Relaxed structures: Pt2Si

Shear strain was applied to Pt2Si between [1-100] and [11-20]. The strain is the decrease of the right angle between them, in hundredths of a radian. Only the atoms relaxed in the strained cells.

Pt2Si (P-62m), relaxed in r2SCAN (VASP):
{"group": "P-62m", "cell": {"a": 6.479, "c": 3.615}, "sites": [["Pt", "3f", 0, 0.3813, 0], ["Pt", "3g", 0, 0.7237, 0.5], ["Si", "1a", 0, 0, 0], ["Si", "2d", "1/3", "2/3", 0.5]]}

Pt2Si (P-62m), +1.5% shear strain between [1-100] and [11-20], relaxed in r2SCAN (VASP):
{"group": "Pm", "cell": {"a": 6.437, "b": 3.614, "c": 6.479, "beta": 119.35}, "sites": [["Pt", "1a", 0.3793, 0, 0.9968], ["Pt", "1a", 0.6169, 0, 0.6196], ["Pt", "1a", 0.994, 0, 0.3785], ["Pt", "1b", 0.0009, 0.5, 0.7241], ["Pt", "1b", 0.2777, 0.5, 0.2773], ["Pt", "1b", 0.7251, 0.5, 0.0005], ["Si", "1a", 0.0002, 0, 0.0002], ["Si", "1b", 0.3363, 0.5, 0.6674], ["Si", "1b", 0.6695, 0.5, 0.3356]]}

Pt2Si (P-62m), +1.5% shear strain between [1-100] and [11-20], relaxed in PBEsol (VASP):
{"group": "Pm", "cell": {"a": 6.449, "b": 3.545, "c": 6.491, "beta": 119.35}, "sites": [["Pt", "1a", 0.3806, 0, 0.9976], ["Pt", "1a", 0.6162, 0, 0.6182], ["Pt", "1a", 0.9956, 0, 0.3802], ["Pt", "1b", 0.0006, 0.5, 0.724], ["Pt", "1b", 0.2773, 0.5, 0.2771], ["Pt", "1b", 0.7248, 0.5, 0.0003], ["Si", "1a", 0.0002, 0, 0.0002], ["Si", "1b", 0.3358, 0.5, 0.6672], ["Si", "1b", 0.669, 0.5, 0.3353]]}

Pt2Si (P-62m), +3% shear strain between [1-100] and [11-20], relaxed in r2SCAN (VASP):
{"group": "Pm", "cell": {"a": 6.395, "b": 3.614, "c": 6.48, "beta": 118.71}, "sites": [["Pt", "1a", 0.3774, 0, 0.9933], ["Pt", "1a", 0.6152, 0, 0.6202], ["Pt", "1a", 0.9882, 0, 0.3761], ["Pt", "1b", 0.0018, 0.5, 0.7246], ["Pt", "1b", 0.2789, 0.5, 0.2782], ["Pt", "1b", 0.7265, 0.5, 0.0011], ["Si", "1a", 0.0005, 0, 0.0006], ["Si", "1b", 0.3393, 0.5, 0.6681], ["Si", "1b", 0.6721, 0.5, 0.3379]]}

Pt2Si (P-62m), +3% shear strain between [1-100] and [11-20], relaxed in PBEsol (VASP):
{"group": "Pm", "cell": {"a": 6.407, "b": 3.545, "c": 6.491, "beta": 118.71}, "sites": [["Pt", "1a", 0.3789, 0, 0.995], ["Pt", "1a", 0.6148, 0, 0.6185], ["Pt", "1a", 0.9913, 0, 0.3783], ["Pt", "1b", 0.0011, 0.5, 0.7243], ["Pt", "1b", 0.2783, 0.5, 0.2778], ["Pt", "1b", 0.7258, 0.5, 0.0007], ["Si", "1a", 0.0004, 0, 0.0005], ["Si", "1b", 0.3382, 0.5, 0.6677], ["Si", "1b", 0.6712, 0.5, 0.3372]]}

Pt2Si (P-62m), +4.5% shear strain between [1-100] and [11-20], relaxed in r2SCAN (VASP):
{"group": "Pm", "cell": {"a": 6.353, "b": 3.614, "c": 6.481, "beta": 118.05}, "sites": [["Pt", "1a", 0.3754, 0, 0.9894], ["Pt", "1a", 0.6138, 0, 0.6205], ["Pt", "1a", 0.9831, 0, 0.3743], ["Pt", "1b", 0.0025, 0.5, 0.7249], ["Pt", "1b", 0.2799, 0.5, 0.2788], ["Pt", "1b", 0.7279, 0.5, 0.0018], ["Si", "1a", 0.0007, 0, 0.0011], ["Si", "1b", 0.3422, 0.5, 0.6688], ["Si", "1b", 0.6745, 0.5, 0.3403]]}

Pt2Si (P-62m), +4.5% shear strain between [1-100] and [11-20], relaxed in PBEsol (VASP):
{"group": "Pm", "cell": {"a": 6.365, "b": 3.545, "c": 6.492, "beta": 118.05}, "sites": [["Pt", "1a", 0.3772, 0, 0.9921], ["Pt", "1a", 0.6135, 0, 0.6184], ["Pt", "1a", 0.9875, 0, 0.3769], ["Pt", "1b", 0.0016, 0.5, 0.7246], ["Pt", "1b", 0.279, 0.5, 0.2784], ["Pt", "1b", 0.7267, 0.5, 0.0012], ["Si", "1a", 0.0006, 0, 0.0009], ["Si", "1b", 0.3406, 0.5, 0.6682], ["Si", "1b", 0.6733, 0.5, 0.3392]]}
